Crystal record: ScTaAlAs (Pm)

ScTaAlAs was built from ScVAlAs (Pm; itself made from ZrSi by substitution) by replacing V by Ta.

Structure relaxed by PBEsol in the program GPAW. Relaxed separately: the machine-learned potential PET-MAD-S 1.6.

Computing times, on virtual CPUs of a shared server
Method | k-points | One run
PBEsol (GPAW) | 7×9×5 | 2.6 min on 4 CPUs
SCAN (VASP) | 7×9×5 | not given
PET-MAD-S 1.6 | n/a | under 1 s on 1 CPU
One run is the wall time to compute the 8-atom cell from scratch, at fixed geometry with those k-points, plus any analysis of its bands, orbitals and charges, which differs between methods.

The density of states is a broadened average over interpolated bands, and can be 20% or more from the value at the Fermi level itself.

data_ScTaAlAs
_symmetry_space_group_name_H-M 'Pm'
_symmetry_Int_Tables_number 6
_cell_length_a 5.247
_cell_length_b 3.802
_cell_length_c 6.87
_cell_angle_alpha 90
_cell_angle_beta 90.23
_cell_angle_gamma 90
loop_
_atom_site_label
_atom_site_fract_x
_atom_site_fract_y
_atom_site_fract_z
Al1 0.3478 0 0.9529
Al2 0.852 0.5 0.5431
Sc1 0.8724 0 0.8263
Sc2 0.6256 0 0.322
Ta1 0.1336 0.5 0.1792
Ta2 0.3747 0.5 0.6736
As1 0.6508 0.5 0.046
As2 0.1431 0 0.457

Formation energy (eV/atom): PBEsol gives −0.488, PET-MAD-S 1.6 gives −0.504
Volume per atom (Å³): PBEsol gives 17.13, PET-MAD-S 1.6 gives 17.45
Bulk modulus (GPa): PET-MAD-S 1.6 gives 120
Density of states within 0.4 eV of E_F (states/eV per atom): PBEsol gives 0.37

It has no band gap in PBEsol, and the states at the Fermi level are mainly Ta d and Sc d.

At 0 K, PET-MAD-S 1.6 finds no imaginary vibration in a supercell of 32 atoms.